Tetragonal ZrTiPd from first principles

ZrTiPd was derived from ZrTiCu (P4/nmm) by replacing Cu by Pd.

How was it computed?
Structure relaxed by r2SCAN in our DFT code. Relaxed separately: the hybrid HSE06 (our DFT code).

Computing times, on virtual CPUs of a shared AMD EPYC server
Method | k-points | One run
r2SCAN (our DFT code) | 13×13×4 | 44 s on 1 CPU
r2SCAN-L (VASP) | 13×13×4 | not given
r2SCAN+SOC (our DFT code) | 13×13×4 | 2 min on 2 CPUs
HSE06 (our DFT code) | 11×11×3 | 37 s on 6 CPUs
One run is the wall time to compute the 6-atom cell from scratch, at fixed geometry with those k-points, plus any analysis of its bands, orbitals and charges, which differs between methods.

The plasma energy is the unscreened one, from the bands' slopes on the Fermi surface, which was sampled on a fine grid of its own, and not on the k-mesh. It is not the plasmon's energy, which is shifted by transitions between bands. Among metals that have been measured, Drude fits to optical data mostly come within 10% of such values for simple and noble metals. They are up to about 40% lower for transition metals and their compounds, and lower still for strongly correlated ones. The mean over directions is a root mean square. The product ρλ of resistivity and mean free path follows from the Fermi surface alone, which was sampled on a fine grid of its own, and not on the k-mesh. It assumes one mean free path λ for all electrons, and gives neither ρ nor λ by itself. The smaller it is, the less resistivity a thin film's or wire's surfaces add. As a guide to real films it is rough: among metals that have been measured, fits to resistivity against thickness match it for some, and are larger for most, at times tenfold. The mean over directions is a harmonic one. HSE06 tends to make a metal's bands too wide and its moments too large, so a GGA is often nearer to measurement.

Where are the atoms?
The crystal is tetragonal (P4/nmm). Its primitive cell in JSON:
{"lattice_angstrom": [[3.1914, 0.0, 0.0], [0.0, 3.1914, 0.0], [0.0, 0.0, 10.5878]], "species": ["Ti", "Ti", "Pd", "Pd", "Zr", "Zr"], "fractional": [[0.5, 0.0, 0.4208], [0.0, 0.5, 0.5792], [0.5, 0.0, 0.722], [0.0, 0.5, 0.278], [0.5, 0.0, 0.1023], [0.0, 0.5, 0.8977]]}

What does the calculation predict?
Property | r2SCAN | HSE06
Formation energy (eV/atom) | −0.465 | −0.513
Volume per atom (Å³) | 17.97 | 17.92
Drude plasma energy (mean over directions), in eV | 4.05 | n/a
Resistivity times mean free path, ρλ (mean over directions), in 10⁻¹⁶ Ω m² | 12.8 | n/a

It has no band gap in r2SCAN, and the states at the Fermi level are mainly Zr d and Ti d. It has none in HSE06 either.

What is known of its stability?
At 0 K, PBEsol in the program VASP finds no imaginary vibration at the zone centre.